Relaxed structures: Hf4S5Te3

One point defect at a time was put into Hf4S5Te3: S vacancy (site 1 of 5); Hf vacancy (site 4 of 4); Hf interstitial. The perfect cell has 24 atoms. Its lattice was held, and the atoms relaxed.

Hf4S5Te3 (Pm), relaxed in r2SCAN+D3(BJ):
{"group": "Pm", "cell": {"a": 6.473, "b": 3.759, "c": 12.803, "beta": 92.82}, "sites": [["Hf", "1a", 0.4708, 0, 0.0113], ["Hf", "1a", 0.5375, 0, 0.4975], ["Hf", "1b", 0.0113, 0.5, 0.496], ["Hf", "1b", 0.9824, 0.5, 0.01], ["S", "1a", 0.1476, 0, 0.117], ["S", "1a", 0.8523, 0, 0.3884], ["S", "1b", 0.302, 0.5, 0.9026], ["S", "1b", 0.6576, 0.5, 0.1156], ["S", "1b", 0.6964, 0.5, 0.6044], ["Te", "1a", 0.2079, 0, 0.6408], ["Te", "1a", 0.793, 0, 0.8626], ["Te", "1b", 0.3411, 0.5, 0.3539]]}

A neutral S vacancy (site 1 of 5) in Hf4S5Te3 (Pm), 24-atom cell, relaxed in r2SCAN+D3(BJ):
23
Lattice="6.471 -3.7586 0.1627 -6.471 -3.7586 -0.1627 -0.3082 3.7586 -12.7997" pbc="T T T"
S 1.667 1.879 -11.487
Te -1.634 -0.011 -11.07
Te 4.837 0.011 -10.907
Te 1.172 -3.75 -8.183
Te 1.172 -0.009 -8.183
S -2.131 -1.879 -7.791
S 4.34 -1.879 -7.632
Hf -6.525 -1.879 -6.53
Hf -3.124 -3.759 -6.448
Hf -0.06 -1.879 -6.354
Hf -3.124 0 -6.448
S -1.051 -3.763 -5.004
S -1.051 0.004 -5.004
Te -4.354 -1.879 -4.646
Te 2.119 -1.879 -4.478
S -5.572 -3.762 -1.606
S -2.277 -5.638 -1.511
S -2.282 -1.879 -1.487
S 0.899 -3.755 -1.443
Hf -3.45 -3.773 -0.258
Hf -0.156 -5.638 -0.173
Hf 3.021 -3.744 -0.095
Hf -0.144 -1.879 -0.1

A neutral S vacancy (site 1 of 5) in Hf4S5Te3 (Pm), 24-atom cell, relaxed in rVV10:
23
Lattice="6.5369 -3.7944 0.1533 -6.5369 -3.7944 -0.1533 -0.294 3.7944 -12.7591" pbc="T T T"
S 1.71 1.897 -11.426
Te -1.619 -0.009 -10.996
Te 4.918 0.009 -10.843
Te 1.18 -3.784 -8.197
Te 1.18 -0.01 -8.197
S -2.158 -1.897 -7.789
S 4.379 -1.897 -7.64
Hf -6.596 -1.897 -6.494
Hf -3.156 -3.794 -6.426
Hf -3.156 0 -6.426
Hf -0.066 -1.897 -6.327
S -1.062 -3.799 -4.956
S -1.062 0.005 -4.956
Te -4.397 -1.897 -4.588
Te 2.14 -1.897 -4.429
S -5.611 -3.784 -1.612
S -2.29 -5.692 -1.543
S 0.926 -3.805 -1.458
S -2.316 -1.897 -1.49
Hf -3.455 -3.838 -0.261
Hf -0.169 -5.692 -0.18
Hf 3.082 -3.75 -0.108
Hf -0.13 -1.897 -0.103

A neutral Hf vacancy (site 4 of 4) in Hf4S5Te3 (Pm), 24-atom cell, relaxed in r2SCAN+D3(BJ):
23
Lattice="6.471 -3.7586 0.1627 -6.471 -3.7586 -0.1627 -0.3082 3.7586 -12.7997" pbc="T T T"
S 1.756 -1.87 -11.584
S 1.756 1.87 -11.584
Te -1.492 0 -11.171
Te 4.961 0 -11.011
Te 0.877 -3.759 -8.137
S -2.117 -1.769 -7.971
S 4.354 -1.99 -7.808
Hf -3.204 0 -6.768
Te 2.009 0 -6.58
Hf -0.476 -2.001 -6.208
Hf 5.995 -1.758 -6.046
S -1.366 0 -4.974
S -1.349 -3.759 -4.859
Te -4.547 -1.823 -4.772
Te 1.925 -1.936 -4.609
S -5.449 -3.759 -1.718
S -2.171 -5.634 -1.622
S 1.027 -3.759 -1.599
S -2.171 -1.883 -1.622
Hf -3.331 -3.759 -0.292
Hf -0.031 -5.642 -0.235
Hf -0.031 -1.875 -0.235
Hf 3.14 -3.759 -0.147

A neutral Hf vacancy (site 4 of 4) in Hf4S5Te3 (Pm), 24-atom cell, relaxed in rVV10:
23
Lattice="6.5369 -3.7944 0.1533 -6.5369 -3.7944 -0.1533 -0.294 3.7944 -12.7591" pbc="T T T"
S 1.789 -1.887 -11.521
S 1.789 1.887 -11.521
Te -1.479 0 -11.092
Te 5.03 0 -10.943
Te 0.896 -3.794 -8.153
S -2.124 -1.791 -7.976
S 4.413 -2.003 -7.822
Hf -3.228 0 -6.765
Te 2.017 0 -6.615
Hf -0.479 -2.02 -6.175
Hf 6.058 -1.774 -6.022
S -1.369 0 -4.929
S -1.358 -3.794 -4.804
Te -4.572 -1.835 -4.727
Te 1.965 -1.959 -4.574
S -5.502 -3.794 -1.729
S -2.198 -5.687 -1.633
S 1.038 -3.794 -1.627
S -2.198 -1.902 -1.633
Hf -3.364 -3.794 -0.276
Hf -0.032 -5.697 -0.244
Hf -0.032 -1.891 -0.244
Hf 3.172 -3.794 -0.146

A neutral Hf interstitial in Hf4S5Te3 (Pm), 24-atom cell, relaxed in r2SCAN+D3(BJ):
25
Lattice="6.471 -3.7586 0.1627 -6.471 -3.7586 -0.1627 -0.3082 3.7586 -12.7997" pbc="T T T"
S 1.561 -1.879 -11.458
S 1.612 1.879 -11.422
Te -1.752 -0.094 -11.029
Te 4.719 0.094 -10.866
Hf -0.228 1.879 -9.646
Te 1.292 -3.679 -8.221
Te 1.292 -0.079 -8.221
S -2.044 -1.879 -7.834
S 4.398 -1.879 -7.702
Hf -6.44 -1.879 -6.597
Hf -3.013 -3.713 -6.411
Hf -3.013 -0.046 -6.411
Hf -0.045 -1.879 -6.315
S -0.954 -3.783 -4.992
S -0.954 0.025 -4.992
Te -4.289 -1.879 -4.651
Te 2.211 -1.879 -4.532
S -5.659 -3.79 -1.654
S -2.375 -5.638 -1.45
S 0.812 -3.727 -1.491
S -2.345 -1.879 -1.519
Hf -3.564 -3.699 -0.255
Hf -0.152 -5.638 -0.182
Hf 2.907 -3.818 -0.092
Hf -0.225 -1.879 -0.008

A neutral Hf interstitial in Hf4S5Te3 (Pm), 24-atom cell, relaxed in rVV10:
25
Lattice="6.5369 -3.7944 0.1533 -6.5369 -3.7944 -0.1533 -0.294 3.7944 -12.7591" pbc="T T T"
S 1.583 -1.897 -11.438
S 1.638 1.897 -11.41
Te -1.768 -0.102 -10.992
Te 4.769 0.102 -10.839
Hf -0.215 1.897 -9.613
Te 1.33 -3.705 -8.198
Te 1.33 -0.089 -8.198
S -2.046 -1.897 -7.796
S 4.456 -1.897 -7.666
Hf -6.484 -1.897 -6.527
Hf -3.019 -3.746 -6.346
Hf -0.03 -1.897 -6.25
Hf -3.019 -0.048 -6.346
S -0.939 -3.82 -4.906
S -0.939 0.026 -4.906
Te -4.314 -1.897 -4.562
Te 2.255 -1.897 -4.452
S 0.804 -3.762 -1.554
S -2.379 -1.897 -1.572
S 0.804 -0.033 -1.554
S -2.411 -5.692 -1.502
Hf -3.614 -3.732 -0.293
Hf -0.163 -5.692 -0.229
Hf 2.923 -3.857 -0.14
Hf -0.242 -1.897 -0.055
